Relaxed structures: La5GaSe4

In La5GaSe4, one Se atom in 12 was replaced by N, S or Br. All runs used one cell of 30 atoms, in which the atoms and the lattice relaxed.

La5GaSe4 (I4/m), relaxed in HSE06:
{"group": "I4/m", "cell": {"a": 9.718, "c": 6.117}, "sites": [["Ga", "2b", 0, 0, 0.5], ["La", "2a", 0, 0, 0], ["La", "8h", 0.0988, 0.7024, 0.5], ["Se", "8h", 0.1, 0.6987, 0]]}

N substituting for Se in La5GaSe4 (I4/m), 1 in 12, relaxed in r2SCAN:
30
Lattice="0.0086 9.6723 0 9.6927 0.0086 0 -4.8506 -4.8404 -9.1289" pbc="T T T"
La 1.951 5.801 -6.438
Se -0.971 -2.911 -6.079
La 5.8 -1.95 -6.093
Se 2.914 -0.971 -6.087
La -0.012 0.016 -6.084
La 3.878 1.965 -6.105
Se 0.963 2.929 -6.091
La -1.974 3.88 -6.096
Ga 4.834 4.845 -6.11
Se -2.93 0.966 -6.012
Se 3.88 1.93 -3.05
Se 1.92 5.806 -3.117
La 2.868 -0.952 -3.032
Ga -0.016 0.004 -3.019
La 0.958 2.882 -3.036
Se 7.764 3.87 -3.042
La 4.839 4.856 -3.045
La -0.964 6.797 -3.024
Se 5.813 7.77 -3.038
La 6.793 0.969 -2.691
La 9.566 0.034 0
N 6.677 1.181 0
La 4.217 1.868 0
Se 1.059 2.881 0
La 7.674 3.55 0
Ga 4.898 4.9 0
La 1.983 5.787 0
Se 8.721 6.681 0
La 5.864 7.868 0
Se 2.885 8.725 0

N substituting for Se in La5GaSe4 (I4/m), 1 in 12, relaxed in PBEsol:
30
Lattice="-0.0028 9.5147 0 9.5268 -0.0028 0 -4.762 -4.7559 -8.9885" pbc="T T T"
La 1.882 5.707 -6.3
Se -0.954 -2.85 -5.988
La 5.717 -1.889 -5.999
Se 2.859 -0.969 -5.995
La -0.007 0.016 -5.992
La 3.8 1.887 -6.006
Se 0.952 2.872 -5.999
La -1.906 3.814 -6.003
Ga 4.747 4.757 -6.005
Se -2.871 0.964 -5.914
Se 1.891 5.72 -3.075
La 2.859 -0.945 -2.985
Ga -0.015 0.001 -2.983
Se 3.808 1.906 -3
La 0.952 2.87 -2.99
Se 7.621 3.787 -2.994
La 4.755 4.772 -2.997
La -0.965 6.646 -2.982
Se 5.714 7.628 -2.99
La 6.647 0.949 -2.688
La 9.361 0.019 0
N 6.578 1.04 0
La 4.108 1.82 0
Se 1.049 2.817 0
La 7.574 3.466 0
Ga 4.823 4.84 0
La 1.904 5.708 0
Se 8.539 6.554 0
La 5.781 7.859 0
Se 2.802 8.592 0

N substituting for Se in La5GaSe4 (I4/m), 1 in 12, relaxed in HSE06:
30
Lattice="0.0043 9.6376 0 9.658 0.0042 0 -4.8312 -4.8209 -9.1002" pbc="T T T"
La 1.932 5.776 -6.417
Se -0.969 -2.895 -6.058
La 5.776 -1.938 -6.072
Se 2.901 -0.973 -6.068
La -0.01 0.016 -6.068
La 3.865 1.951 -6.088
Se 0.962 2.916 -6.071
La -1.96 3.872 -6.079
Ga 4.815 4.826 -6.09
Se -2.917 0.969 -5.996
Se 1.914 5.79 -3.104
La 2.867 -0.944 -3.021
Ga -0.017 0.005 -3.01
Se 3.862 1.926 -3.042
La 0.95 2.879 -3.028
Se 7.732 3.848 -3.032
La 4.821 4.837 -3.032
La -0.961 6.768 -3.012
Se 5.793 7.737 -3.029
La 6.759 0.959 -2.683
La 9.542 0.025 0
N 6.648 1.164 0
La 4.196 1.857 0
Se 1.056 2.87 0
La 7.647 3.516 0
Ga 4.884 4.882 0
La 1.97 5.765 0
Se 8.684 6.651 0
La 5.841 7.856 0
Se 2.87 8.69 0

S substituting for Se in La5GaSe4 (I4/m), 1 in 12, relaxed in r2SCAN:
30
Lattice="0.004 9.7295 0 9.7371 0.004 0 -4.8706 -4.8667 -9.1882" pbc="T T T"
La 1.975 5.831 -6.189
Se -0.972 -2.932 -6.126
La 5.832 -1.971 -6.128
Se 2.934 -0.97 -6.126
La -0.003 0.004 -6.124
Se -2.937 0.97 -6.106
La 3.903 1.975 -6.128
Se 0.97 2.936 -6.127
La -1.979 3.901 -6.128
Ga 4.865 4.867 -6.13
La 2.887 -0.962 -3.061
Ga -0.006 0 -3.058
Se 3.898 1.934 -3.063
La 0.966 2.892 -3.06
Se 7.804 3.896 -3.062
La 4.868 4.871 -3.064
Se 1.934 5.837 -3.083
La -0.963 6.837 -3.06
Se 5.84 7.803 -3.061
La 6.841 0.968 -2.999
La 9.69 0.013 0
S 6.805 0.976 0
La 3.966 1.964 0
Se 0.995 2.923 0
La 7.756 3.847 0
Ga 4.884 4.88 0
La 1.984 5.827 0
Se 8.764 6.778 0
La 5.852 7.807 0
Se 2.925 8.769 0

S substituting for Se in La5GaSe4 (I4/m), 1 in 12, relaxed in PBEsol:
30
Lattice="0.0021 9.5757 0 9.5802 0.0021 0 -4.7911 -4.7889 -9.0407" pbc="T T T"
La 1.906 5.747 -6.092
Se -0.964 -2.877 -6.027
La 5.749 -1.904 -6.029
Se 2.879 -0.964 -6.027
La -0.002 0.004 -6.026
Se -2.881 0.964 -6.005
La 3.829 1.906 -6.029
Se 0.961 2.881 -6.028
La -1.912 3.831 -6.029
Ga 4.786 4.789 -6.03
La 2.877 -0.956 -3.011
Ga -0.005 0 -3.011
Se 3.828 1.912 -3.014
La 0.96 2.883 -3.011
Se 7.67 3.825 -3.014
La 4.789 4.793 -3.014
Se 1.91 5.753 -3.036
La -0.96 6.693 -3.012
Se 5.752 7.67 -3.013
La 6.695 0.96 -2.949
La 9.53 0.01 0
S 6.702 0.965 0
La 3.894 1.896 0
Se 0.989 2.866 0
La 7.668 3.769 0
Ga 4.807 4.806 0
La 1.914 5.745 0
Se 8.611 6.674 0
La 5.765 7.726 0
Se 2.863 8.624 0

S substituting for Se in La5GaSe4 (I4/m), 1 in 12, relaxed in HSE06:
30
Lattice="0.0033 9.6914 0 9.6982 0.0033 0 -4.8507 -4.8473 -9.1536" pbc="T T T"
La 1.959 5.805 -6.165
Se -0.972 -2.919 -6.103
La 5.807 -1.956 -6.105
Se 2.92 -0.97 -6.103
La -0.003 0.004 -6.102
Se -2.923 0.97 -6.082
La 3.889 1.96 -6.105
Se 0.968 2.923 -6.104
La -1.965 3.888 -6.105
Ga 4.845 4.848 -6.107
Se 3.879 1.929 -3.051
Se 7.771 3.877 -3.051
La 4.848 4.851 -3.052
Se 1.928 5.817 -3.071
Se 5.819 7.77 -3.05
La 2.883 -0.956 -3.049
Ga -0.005 0 -3.047
La 6.807 0.961 -2.988
La 0.96 2.888 -3.048
La -0.958 6.804 -3.049
La 9.651 0.012 0
S 6.778 0.975 0
La 3.953 1.95 0
Se 0.994 2.909 0
La 7.732 3.832 0
Ga 4.865 4.861 0
La 1.969 5.802 0
Se 8.725 6.752 0
La 5.827 7.782 0
Se 2.91 8.731 0

Br substituting for Se in La5GaSe4 (I4/m), 1 in 12, relaxed in r2SCAN:
30
Lattice="0.0019 9.7642 0 9.7576 0.0019 0 -4.8797 -4.883 -9.2129" pbc="T T T"
Se -2.942 0.97 -6.159
Ga 4.869 4.887 -6.152
Se -0.967 -2.948 -6.149
La 5.842 -1.987 -6.139
Se 2.94 -0.976 -6.148
La 0.003 -0.008 -6.141
La 3.91 1.986 -6.137
Se 0.975 2.947 -6.149
La -1.978 3.916 -6.135
La 1.992 5.849 -6.058
La 6.87 0.968 -3.155
La 2.9 -0.965 -3.078
Ga -0.01 0.004 -3.061
Se 3.912 1.935 -3.064
La 0.964 2.894 -3.074
Se 7.82 3.907 -3.065
La 4.883 4.875 -3.072
Se 1.938 5.853 -3.054
La -0.968 6.867 -3.076
Se 5.854 7.83 -3.064
Br 6.821 0.988 0
La 3.828 2.009 0
Se 0.95 2.952 0
La 7.793 4.002 0
Ga 4.88 4.854 0
La 1.983 5.849 0
Se 8.789 6.851 0
La 5.821 7.702 0
Se 2.967 8.783 0
La 0.079 9.746 0

Br substituting for Se in La5GaSe4 (I4/m), 1 in 12, relaxed in PBEsol:
30
Lattice="0.0053 9.6041 0 9.6041 0.0053 0 -4.8047 -4.8047 -9.0636" pbc="T T T"
Se -2.887 0.962 -6.055
Ga 4.793 4.808 -6.052
Se -0.967 -2.889 -6.046
La 5.758 -1.914 -6.04
Se 2.883 -0.967 -6.048
La 0.002 -0.006 -6.042
La 3.84 1.916 -6.039
Se 0.967 2.887 -6.047
La -1.91 3.842 -6.036
La 1.918 5.763 -5.977
La 6.717 0.963 -3.087
La 2.889 -0.958 -3.027
Ga -0.011 0.003 -3.012
Se 3.838 1.916 -3.017
La 0.958 2.886 -3.023
Se 7.688 3.837 -3.015
La 4.806 4.799 -3.022
Se 1.918 5.766 -3.008
La -0.959 6.715 -3.025
Se 5.772 7.692 -3.017
Br 6.733 0.986 0
La 3.782 1.93 0
Se 0.955 2.891 0
La 7.712 3.921 0
Ga 4.809 4.779 0
La 1.92 5.761 0
Se 8.648 6.75 0
La 5.747 7.635 0
Se 2.907 8.629 0
La 0.07 9.591 0

Br substituting for Se in La5GaSe4 (I4/m), 1 in 12, relaxed in HSE06:
30
Lattice="-0.0006 9.7296 0 9.7204 -0.0006 0 -4.8599 -4.8645 -9.1797" pbc="T T T"
Se -0.965 -2.935 -6.129
La 5.818 -1.976 -6.115
Se 2.926 -0.979 -6.129
La 0.003 -0.009 -6.119
Se -2.929 0.969 -6.14
La 3.897 1.97 -6.113
Se 0.975 2.934 -6.129
La -1.963 3.905 -6.111
Ga 4.851 4.868 -6.128
La 1.978 5.824 -6.028
La 6.839 0.959 -3.152
La 2.898 -0.96 -3.069
Ga -0.009 0.003 -3.051
Se 3.895 1.929 -3.051
La 0.957 2.889 -3.064
Se 7.786 3.886 -3.051
La 4.863 4.855 -3.061
La -0.963 6.835 -3.067
Se 5.835 7.798 -3.051
Se 1.931 5.834 -3.04
Br 6.796 0.99 0
La 3.806 1.996 0
Se 0.945 2.94 0
La 7.77 4 0
Ga 4.858 4.835 0
La 1.964 5.826 0
Se 8.749 6.834 0
La 5.791 7.678 0
Se 2.952 8.746 0
La 0.084 9.711 0
